Relaxed structures: MgCu2SiS4

In MgCu2SiS4, one Cu atom in 8 was replaced by B, Sc or Rh. All runs used one cell of 32 atoms, in which the atoms and the lattice relaxed.

MgCu2SiS4 (Pmn21), relaxed in HISS:
{"group": "Pmn2_1", "cell": {"a": 7.555, "b": 6.452, "c": 6.182}, "sites": [["Cu", "4b", 0.2476, 0.8233, 0], ["Mg", "2a", 0, 0.6554, 0.4898], ["S", "2a", 0, 0.3088, 0.3361], ["S", "2a", 0, 0.6355, 0.8876], ["S", "4b", 0.2272, 0.1655, 0.8734], ["Si", "2a", 0, 0.3223, 0.9927]]}

B substituting for Cu in MgCu2SiS4 (Pmn21), 1 in 8, relaxed in r2SCAN:
32
Lattice="0.194 6.5671 5.84 -0.2482 -6.7621 6.0398 7.4329 0.3608 -5.9727" pbc="T T T"
Mg 7.308 -2.329 -3.538
Cu 5.684 1.306 -2.907
S 5.62 -0.947 -2.262
S 7.391 2.38 -1.886
B 1.96 -0.765 -0.054
Cu 5.635 -1.231 0.012
Mg 3.904 2.473 0.044
Si 7.219 -4.259 0.093
Si 7.302 2.307 0.359
S 5.652 0.932 0.707
S 1.883 1.051 0.717
S 3.502 -1.813 0.767
S 5.475 -5.21 0.866
Cu 1.424 0.813 2.915
Cu 5.419 1.275 2.939
Si 3.49 -2.017 3.006
Si 4.037 4.654 2.975
S 3.641 2.636 3.491
S 3.563 -4.085 3.604
S 1.65 -1.276 3.702
S 5.157 -0.901 3.695
S 7.357 2.209 3.825
S 2.374 5.85 3.799
Mg 3.524 2.324 5.906
Cu 1.717 -1.394 6
Cu 5.564 -0.799 5.963
S 0.592 4.854 6.042
S 1.742 0.825 6.678
S 0.015 -2.665 6.898
S 3.792 -1.975 6.876
Cu 1.942 1.195 8.9
Mg -0.045 -2.421 9.526

B substituting for Cu in MgCu2SiS4 (Pmn21), 1 in 8, relaxed in PBEsol:
32
Lattice="0.1824 6.4625 5.8253 -0.2525 -6.6432 6.0127 7.4075 0.3461 -5.9617" pbc="T T T"
Mg 7.295 -2.254 -3.494
Cu 5.599 1.268 -2.901
S 5.569 -0.938 -2.24
S 7.328 2.277 -1.915
B 1.985 -0.753 -0.053
Cu 5.6 -1.233 -0.002
Mg 3.878 2.439 -0.017
Si 7.175 -4.202 0.078
Si 7.222 2.308 0.335
S 3.509 -1.768 0.746
S 5.595 0.902 0.703
S 1.883 1.045 0.704
S 5.449 -5.185 0.861
Cu 5.375 1.245 2.911
Si 3.47 -1.955 2.989
Cu 1.687 1.032 2.967
Si 3.979 4.545 2.956
S 3.505 -4.038 3.534
S 3.571 2.504 3.494
S 1.663 -1.128 3.684
S 5.16 -0.882 3.703
S 7.274 2.168 3.786
S 2.332 5.759 3.792
Cu 1.715 -1.367 5.947
Cu 5.612 -0.869 5.949
Mg 3.476 2.266 5.931
S 0.638 4.695 6.047
S 1.669 0.806 6.669
S 3.763 -1.915 6.83
S 0.014 -2.584 6.852
Cu 1.856 1.189 8.866
Mg -0.051 -2.402 9.466

B substituting for Cu in MgCu2SiS4 (Pmn21), 1 in 8, relaxed in HSE06:
32
Lattice="0.1991 6.6176 5.8477 -0.2556 -6.816 6.05 7.4689 0.3702 -5.983" pbc="T T T"
Cu 5.724 1.32 -2.906
S 5.64 -0.977 -2.279
S 7.427 2.423 -1.865
B 1.975 -0.775 -0.057
Cu 5.694 -1.236 0.021
Mg 3.933 2.493 0.038
Si 7.259 -4.299 0.091
Si 7.356 2.331 0.364
S 1.893 1.048 0.689
S 5.695 0.965 0.69
S 3.499 -1.81 0.77
S 5.504 -5.229 0.851
Mg 7.531 4.27 2.285
Cu 1.413 0.819 2.924
Cu 5.443 1.297 2.944
Si 3.49 -2.024 3.004
Si 4.055 4.687 2.989
S 3.658 2.682 3.514
S 3.577 -4.08 3.602
S 1.643 -1.304 3.682
S 5.163 -0.922 3.683
S 7.399 2.245 3.837
S 2.393 5.879 3.814
Mg 3.541 2.365 5.927
Cu 1.711 -1.407 6.005
Cu 5.568 -0.8 5.982
S 0.606 4.902 6.039
S 1.76 0.847 6.67
S 0.023 -2.733 6.931
S 3.797 -2.016 6.905
Cu 1.956 1.209 8.913
Mg -0.062 -2.451 9.563

B substituting for Cu in MgCu2SiS4 (Pmn21), 1 in 8, relaxed in HISS:
32
Lattice="0.1953 6.5976 5.826 -0.2519 -6.8031 6.0362 7.4551 0.3695 -5.9654" pbc="T T T"
Cu 5.714 1.308 -2.893
S 5.626 -0.989 -2.276
S 7.412 2.416 -1.852
B 1.971 -0.771 -0.055
Cu 5.688 -1.231 0.023
Mg 3.924 2.48 0.027
Si 7.254 -4.296 0.093
Si 7.345 2.312 0.36
S 1.889 1.049 0.681
S 5.686 0.966 0.687
S 3.483 -1.808 0.773
S 5.505 -5.209 0.853
Mg 7.517 4.254 2.263
Cu 1.437 0.833 2.928
Cu 5.436 1.279 2.942
Si 3.48 -2.019 2.991
Si 4.042 4.669 2.978
S 3.658 2.675 3.508
S 3.57 -4.062 3.586
S 1.644 -1.301 3.661
S 5.146 -0.934 3.668
S 7.392 2.233 3.831
S 2.396 5.852 3.803
Mg 3.539 2.346 5.91
Cu 1.699 -1.406 5.983
Cu 5.526 -0.791 5.964
S 0.594 4.91 6.01
S 1.753 0.841 6.648
S 0.023 -2.741 6.912
S 3.781 -2.027 6.894
Cu 1.957 1.185 8.889
Mg -0.065 -2.452 9.535

Sc substituting for Cu in MgCu2SiS4 (Pmn21), 1 in 8, spin-polarized, relaxed in r2SCAN:
32
Lattice="-0.0318 6.5443 6.1649 0.0267 -6.5608 6.1817 7.5721 -0.0265 -6.1765" pbc="T T T"
Cu 5.658 1.143 -3.102
Mg 7.527 -2.268 -2.942
S 5.487 -1.049 -2.321
Cu 5.655 -1.175 -0.061
Si 7.55 -4.376 0.02
Si 7.519 1.949 0.047
Mg 3.879 2.36 0.06
Sc 1.799 -1.079 0.27
S 7.542 -2.32 0.635
S 5.888 -5.488 0.798
S 5.762 0.951 0.791
S 1.754 1.362 0.835
S 7.383 4.006 0.79
S 3.909 -2.207 1.004
Mg 7.574 -2.333 3.132
Cu 1.931 1.131 3.107
Cu 5.66 1.096 3.081
Si 3.748 4.43 3.071
Si 3.855 -2.188 3.169
S 3.81 2.354 3.72
S 3.808 -4.243 3.794
S 2.092 -1.089 3.791
S 5.567 -1.1 3.884
S 1.984 5.46 3.898
S 0.006 1.971 4.065
Cu 1.88 -1.178 6.111
Cu 5.807 -1.119 6.158
Mg 3.761 2.107 6.16
S 1.711 0.986 6.972
S 3.823 -1.943 7.096
Cu 1.896 1.091 9.269
S -0.01 2.013 10.229

Sc substituting for Cu in MgCu2SiS4 (Pmn21), 1 in 8, spin-polarized, relaxed in PBEsol:
32
Lattice="-0.0267 6.4525 6.1073 0.0392 -6.4991 6.1562 7.5538 -0.0153 -6.1241" pbc="T T T"
Cu 5.653 1.157 -3.066
Mg 7.505 -2.238 -2.87
S 5.475 -1.004 -2.284
Cu 5.642 -1.163 -0.051
Si 7.534 -4.334 0.033
Si 7.517 1.921 0.056
Mg 3.893 2.342 0.05
Sc 1.827 -1.059 0.299
S 7.528 -2.266 0.624
S 5.889 -5.458 0.837
S 5.752 0.933 0.811
S 1.764 1.358 0.829
S 7.378 3.985 0.787
S 3.91 -2.188 0.979
Mg 7.561 -2.32 3.119
Cu 1.932 1.104 3.068
Cu 5.65 1.084 3.071
Si 3.738 4.378 3.056
Si 3.864 -2.175 3.158
S 3.801 2.289 3.676
S 3.806 -4.244 3.767
S 2.086 -1.071 3.769
S 5.577 -1.075 3.886
S 1.971 5.399 3.89
S 0.021 1.917 4.015
Cu 1.882 -1.188 6.057
Cu 5.802 -1.147 6.131
Mg 3.768 2.023 6.11
S 1.718 0.936 6.944
S 3.817 -1.897 7.047
Cu 1.906 1.051 9.212
S 0.002 1.927 10.128

Sc substituting for Cu in MgCu2SiS4 (Pmn21), 1 in 8, spin-polarized, relaxed in HSE06:
32
Lattice="-0.0384 6.6457 6.1968 0.0279 -6.6331 6.1826 7.5724 -0.046 -6.1964" pbc="T T T"
Cu 5.647 1.161 -3.09
Mg 7.522 -2.332 -2.963
S 5.5 -1.082 -2.339
Si 7.56 -4.457 0.019
Cu 5.653 -1.232 -0.048
Si 7.541 1.931 0.065
Mg 3.906 2.412 0.071
Sc 1.678 -1.068 0.199
S 7.543 -2.414 0.657
S 5.869 -5.512 0.783
S 5.776 0.945 0.768
S 1.768 1.381 0.829
S 7.376 3.961 0.803
S 3.813 -2.192 0.992
Cu 5.656 1.118 3.086
Cu 1.927 1.158 3.14
Si 3.773 4.498 3.079
Mg 7.541 -2.37 3.162
Si 3.814 -2.191 3.151
S 3.81 2.441 3.738
S 3.796 -4.232 3.8
S 2.068 -1.108 3.799
S 5.531 -1.124 3.859
S 1.99 5.491 3.856
S 0.002 2.024 4.115
Cu 5.942 -1.055 6.148
Cu 1.893 -1.222 6.152
Mg 3.753 2.219 6.19
S 1.738 0.995 6.97
S 3.874 -1.97 7.126
Cu 1.887 1.117 9.304
S -0.013 2.082 10.284

Sc substituting for Cu in MgCu2SiS4 (Pmn21), 1 in 8, spin-polarized, relaxed in HISS (doubtful: this method may have relaxed the cell to another structure than the given one):
32
Lattice="-0.0249 6.5437 6.1497 -0.0056 -6.6202 6.23 7.6084 0.0262 -6.2084" pbc="T T T"
Cu 5.694 1.191 -3.088
Mg 7.551 -2.311 -2.838
S 5.527 -1.046 -2.315
Cu 5.646 -1.248 -0.008
Sc 1.616 -1.114 -0.016
Mg 3.893 2.363 0.034
Si 7.581 -4.425 0.086
Si 7.562 1.963 0.063
S 7.554 -2.395 0.718
S 5.819 0.963 0.744
S 5.897 -5.482 0.831
S 1.777 1.303 0.827
S 7.421 3.915 0.875
S 3.745 -2.171 0.996
Si 3.848 4.452 2.993
Si 3.737 -2.162 3.139
Cu 5.645 1.131 3.062
Cu 1.901 1.16 3.156
Mg 7.522 -2.229 3.268
S 2.087 5.454 3.642
S 3.812 2.433 3.718
S 3.777 -4.185 3.804
S 2.018 -1.111 3.846
S 5.432 -1.089 3.811
S 7.573 1.967 4.113
S -0.012 2.052 4.144
Cu 6.282 -1.014 5.953
Cu 1.878 -1.287 6.208
Mg 3.791 2.126 6.177
S 1.715 0.966 6.943
S 3.899 -2.019 7.124
Cu 1.884 1.112 9.268

Rh substituting for Cu in MgCu2SiS4 (Pmn21), 1 in 8, spin-polarized, relaxed in r2SCAN:
32
Lattice="-0.0277 6.3777 6.1547 -0.0573 -6.463 6.2446 7.5728 0.06 -6.252" pbc="T T T"
Cu 5.678 1.174 -3.155
S 5.517 -0.986 -2.304
S 7.548 2.038 -2.136
Si 7.519 -4.365 0.042
Cu 5.643 -1.172 -0.012
Si 7.508 2.069 0.015
Mg 3.745 2.154 0.003
S 5.772 -5.354 0.803
S 1.706 0.982 0.809
S 5.803 1.005 0.759
S 7.427 4.063 0.801
S 3.715 -1.921 0.984
Cu 5.605 1.122 3.039
Si 3.803 4.358 3.026
Si 3.75 -2.059 3.137
Cu 1.859 1.134 3.081
Mg -0.004 -2.249 3.333
S 3.751 2.322 3.708
S 2.105 5.453 3.702
S 3.755 -4.101 3.785
S 2.042 -1.024 3.923
S 5.485 -1.038 3.877
Rh 1.643 5.103 5.996
Cu 1.83 -1.181 6.201
Cu 5.666 -1.16 6.159
Mg 3.712 2.216 6.177
S -0.033 -2.368 6.909
S 1.692 1.011 6.966
S 3.752 -2.034 7.128
Cu 1.862 1.167 9.229
Mg -0.027 -2.244 9.387
S -0.06 1.849 10.307

Rh substituting for Cu in MgCu2SiS4 (Pmn21), 1 in 8, spin-polarized, relaxed in PBEsol:
32
Lattice="-0.0207 6.3069 6.0907 -0.0683 -6.4158 6.2049 7.5379 0.0823 -6.2023" pbc="T T T"
Cu 5.645 1.174 -3.132
S 5.499 -0.948 -2.265
S 7.51 2.004 -2.153
Cu 5.622 -1.172 0.001
Mg 3.713 2.125 0.001
Si 7.478 2.06 0.001
Si 7.466 -4.329 0.053
S 5.709 -5.306 0.813
S 1.691 0.91 0.792
S 5.774 0.988 0.755
S 7.419 4.065 0.775
S 3.674 -1.85 0.948
Cu 1.845 1.116 3.034
Cu 5.576 1.121 3.004
Si 3.796 4.326 2.988
Si 3.729 -2.031 3.108
Mg 0.002 -2.24 3.325
S 3.724 2.276 3.636
S 3.732 -4.079 3.747
S 2.118 5.44 3.699
S 2.027 -0.995 3.909
S 5.458 -1.001 3.854
Rh 1.642 5.027 5.925
Cu 5.653 -1.154 6.109
Mg 3.666 2.21 6.099
Cu 1.81 -1.198 6.158
S -0.031 -2.347 6.873
S 1.688 0.967 6.916
S 3.742 -2 7.046
Cu 1.849 1.156 9.15
Mg -0.008 -2.227 9.37
S -0.067 1.784 10.201

Rh substituting for Cu in MgCu2SiS4 (Pmn21), 1 in 8, spin-polarized, relaxed in HSE06:
32
Lattice="-0.0322 6.4388 6.1843 -0.055 -6.5222 6.2717 7.6026 0.0551 -6.2817" pbc="T T T"
Cu 5.7 1.184 -3.168
S 5.537 -1.017 -2.335
Rh 1.683 -1.281 -0.153
Cu 5.666 -1.186 -0.014
Si 7.539 2.09 0.015
Mg 3.763 2.187 0.006
S 5.829 1.03 0.739
S 5.808 -5.398 0.787
S 1.712 1.006 0.79
S 7.462 4.075 0.808
S 3.725 -1.962 1.003
Si 3.812 4.392 3.049
Cu 1.866 1.142 3.1
Cu 5.618 1.136 3.05
Si 3.759 -2.083 3.151
Mg -0.007 -2.281 3.345
S 3.761 2.37 3.746
S 2.11 5.487 3.707
S 3.772 -4.115 3.811
S 2.05 -1.055 3.924
S 5.498 -1.064 3.872
S -0.024 2.022 4.152
Cu 1.838 -1.195 6.234
Cu 5.678 -1.175 6.182
Mg 3.734 2.24 6.219
Si -0.05 -4.463 6.322
S -0.034 -2.419 6.951
S 1.693 1.036 6.98
S 3.764 -2.075 7.185
Cu 1.867 1.185 9.272
Mg -0.033 -2.271 9.428
S -0.064 1.886 10.37

Rh substituting for Cu in MgCu2SiS4 (Pmn21), 1 in 8, spin-polarized, relaxed in HISS:
32
Lattice="-0.0301 6.4352 6.1799 -0.0513 -6.5068 6.2551 7.5919 0.0482 -6.2677" pbc="T T T"
Cu 5.694 1.179 -3.157
S 5.521 -1.025 -2.341
Rh 1.686 -1.266 -0.138
Cu 5.658 -1.176 -0.022
Si 7.525 2.081 0.021
Mg 3.765 2.186 0.01
S 5.826 1.028 0.739
S 5.819 -5.385 0.781
S 1.71 1.043 0.799
S 7.431 4.048 0.814
S 3.744 -1.983 1.017
Si 3.807 4.387 3.045
Si 3.762 -2.082 3.148
Cu 1.869 1.147 3.112
Cu 5.617 1.132 3.054
Mg -0.006 -2.269 3.331
S 3.764 2.38 3.75
S 2.104 5.464 3.687
S 3.769 -4.101 3.805
S 2.059 -1.06 3.908
S 5.491 -1.071 3.866
S -0.024 2.028 4.157
Cu 1.841 -1.18 6.22
Cu 5.659 -1.162 6.173
Mg 3.741 2.225 6.219
Si -0.043 -4.442 6.305
S -0.035 -2.409 6.923
S 1.686 1.049 6.968
S 3.757 -2.07 7.178
Cu 1.871 1.186 9.262
Mg -0.037 -2.263 9.389
S -0.057 1.9 10.361
